Relaxed structures: Na2Se

Superlattices of Na2Se and Ag2Se were built with (001) interfaces. Each has n planes of Na and then n of Ag, and n was varied. Each stands free: its atoms and lattice relaxed, so the two kinds of layer share one in-plane lattice. The two pure crystals are given unstrained, in the same structure.

Na2Se (Fm-3m), relaxed in PBEsol+D3(BJ) (Quantum ESPRESSO):
{"group": "Fm-3m", "cell": {"a": 6.647}, "sites": [["Na", "8c", 0.25, 0.25, 0.25], ["Se", "4a", 0, 0, 0]]}

NaAgSe (P4/nmm), 1 + 1 superlattice, relaxed in r2SCAN (VASP):
{"group": "P4/nmm", "origin": 2, "cell": {"a": 4.63, "c": 6.526}, "sites": [["Ag", "2b", 0.25, 0.75, 0.5], ["Na", "2a", 0.25, 0.75, 0], ["Se", "2c", 0.25, 0.25, 0.2606]]}

NaAgSe (P4/nmm), 1 + 1 superlattice, relaxed in PBEsol (VASP):
{"group": "P4/nmm", "origin": 2, "cell": {"a": 4.587, "c": 6.482}, "sites": [["Ag", "2b", 0.25, 0.75, 0.5], ["Na", "2a", 0.25, 0.75, 0], ["Se", "2c", 0.25, 0.25, 0.2679]]}

NaAgSe (P4/nmm), 1 + 1 superlattice, relaxed in PBEsol+D3(BJ) (Quantum ESPRESSO):
{"group": "P4/nmm", "origin": 2, "cell": {"a": 4.498, "c": 6.387}, "sites": [["Ag", "2b", 0.25, 0.75, 0.5], ["Na", "2a", 0.25, 0.75, 0], ["Se", "2c", 0.25, 0.25, 0.2638]]}

NaAgSe (P4/mmm), 2 + 2 superlattice, unstable to distortion according to a learned potential, relaxed in PBEsol (VASP):
{"group": "P4/mmm", "cell": {"a": 4.636, "c": 12.8}, "sites": [["Ag", "4i", 0, 0.5, 0.3847], ["Na", "4i", 0, 0.5, 0.135], ["Se", "1c", 0.5, 0.5, 0], ["Se", "1d", 0.5, 0.5, 0.5], ["Se", "2g", 0, 0, 0.271]]}

Ag2Se (Fm-3m), unstable to distortion according to a learned potential, relaxed in PBEsol+D3(BJ) (Quantum ESPRESSO):
{"group": "Fm-3m", "cell": {"a": 6.203}, "sites": [["Ag", "8c", 0.25, 0.25, 0.25], ["Se", "4a", 0, 0, 0]]}
